Relaxed structures: In2SbBi

Films of In2SbBi with (010) faces were cut to different thicknesses. Each has the bulk's composition, and bare surfaces. Indices refer to the conventional cell of the ordered crystal (P21/m). On the tetragonal axes of the simpler crystal in which Sb and Bi aren't told apart, (010) is of the type {100}. The in-plane lattice was held at the bulk's, and all atoms relaxed.

In2SbBi (P21/m), relaxed in PBEsol (GPAW):
{"group": "P2_1/m", "cell": {"a": 4.863, "b": 4.819, "c": 9.644, "beta": 90.0}, "sites": [["Bi", "2e", 0.3922, 0.25, 0.8723], ["In", "2e", 0.0039, 0.25, 0.1266], ["In", "2e", 0.0044, 0.75, 0.3769], ["Sb", "2e", 0.3749, 0.25, 0.3772]]}

The (010) surface of In2SbBi (P21/m), 7.2 Å film, relaxed in PBEsol (GPAW):
12
Lattice="9.6437 0.0004 0 0.0001 4.8648 0 0 0 17.8309" pbc="T T F"
In 1.525 4.784 6.533
In 5.702 4.803 6.498
Bi 8.403 3.216 6.655
Sb 3.683 2.301 6.761
In 8.361 0.313 8.915
Bi 1.045 2.351 8.915
Sb 6.175 2.384 8.915
In 3.646 4.781 8.915
Sb 3.683 2.301 11.069
Bi 8.403 3.216 11.176
In 1.525 4.784 11.298
In 5.702 4.803 11.333

The (010) surface of In2SbBi (P21/m), 9.7 Å film, relaxed in PBEsol (GPAW):
16
Lattice="9.6437 0.0004 0 0.0001 4.8648 0 0 0 20.2464" pbc="T T F"
In 5.998 4.74 6.533
In 1.226 4.656 6.572
Bi 8.402 2.856 6.682
Sb 3.646 2.947 6.759
Sb 5.985 1.875 8.754
Bi 1.235 1.96 8.779
In 8.41 0.034 8.978
In 3.633 4.845 9.023
In 6.011 0.021 11.223
In 1.233 4.832 11.268
Bi 8.408 2.905 11.467
Sb 3.659 2.99 11.492
Sb 5.998 1.918 13.487
Bi 1.242 2.009 13.565
In 3.646 0.126 13.713
In 8.418 0.21 13.674
